Crystal record: ScTlGeI6 (P312)

ScTlGeI6 was derived from ScTlGeCl6 (P312) by replacing Cl by I.

r2SCAN: meta-GGA DFT (our DFT code), gave the structure
HSE06: hybrid DFT (VASP), at the r2SCAN geometry
PBEsol: plane-wave DFT (our DFT code), relaxed for itself
PET-MAD-S 1.6: machine-learned potential, relaxed for itself

Computing times, on virtual CPUs of a shared AMD EPYC server
Method | k-points | One run
r2SCAN (our DFT code) | 4×4×4 | 78 s on 1 CPU
PBEsol (our DFT code) | 4×4×4 | 42 s on 1 CPU
GLLB-SC (GPAW) | 4×4×4 | not given
MGGAC (VASP) | 4×4×4 | not given
CAM-B3LYP (VASP) | 2×2×2 | not given
HSE06 (VASP) | 2×2×2 | not given
HSE06+BSE (VASP) | 4×4×4 | not given
PET-MAD-S 1.6 | n/a | under 1 s on 1 CPU
One run is the wall time to compute the 9-atom cell from scratch, at fixed geometry with those k-points, plus any analysis of its bands, orbitals and charges, which differs between methods. The time of a method with +BSE in its name includes its semilocal bands and screening, but not the run whose gap it borrows.

Spin-orbit coupling is left out of the properties listed below, though the crystal holds I and Tl. The formation energy's elemental references include the I2 molecule.

Property | Method and value
Band gap (eV) | r2SCAN gives 2.31, HSE06 gives 2.98, PBEsol gives 1.98
Formation energy (eV/atom) | r2SCAN gives −1.062, PBEsol gives −0.996, PET-MAD-S 1.6 gives −1.046
Volume per atom (Å³) | r2SCAN gives 42.00, PBEsol gives 39.56, PET-MAD-S 1.6 gives 42.71
Bulk modulus (GPa) | PBEsol gives 16, PET-MAD-S 1.6 gives 11
Harmonic-mean electron mass (m_e) | PBEsol gives 2.025
Harmonic-mean hole mass (m_e) | r2SCAN gives 3.82, PBEsol gives 3.55

In r2SCAN the gap is indirect; the valence edge is mainly I p; the conduction edge is mainly Sc d. CAM-B3LYP typically makes a semiconductor's gap 2.5 eV too wide. The hybrid CAM-B3LYP in the program VASP disagrees on the band gap, giving 5.60 eV. MGGAC in the program VASP disagrees on the harmonic-mean hole mass, giving 2.21 m_e. Excitons were added by the Bethe-Salpeter equation (HSE06+BSE, in VASP), on r2SCAN bands moved rigidly to the gap of HSE06. In tests, such excitons' binding energies lay 10 to 90% above those of published calculations. The ions are held still. In a polar crystal their screening weakens the real binding, at times severalfold if it is well under 1 eV. HSE06's gap is often 1 to 3 eV too narrow in a wide-gap crystal, and about 1 eV in a thin film, which puts the excitons too low by as much, and an index up to 15% too high. In HSE06+BSE, the lowest direct exciton's binding energy is 0.60 eV and the lowest bright exciton's energy is 2.49 eV. The binding energy counts from the smallest direct gap, and that exciton is bright.

At 0 K, r2SCAN finds a vibration that is very soft or unstable.

Trigonal, P312 (No. 149), with a = 7.607 Å, c = 7.542 Å
I 6l (0.0096, 0.3719, 0.277)
Sc 1d (1/3, 2/3, 1/2)
Ge 1f (2/3, 1/3, 1/2)
Tl 1a (0, 0, 0)

Sc has 6 I at 2.90 Å; Tl has 6 I at 3.49 Å; Ge has 6 I at 2.99 Å.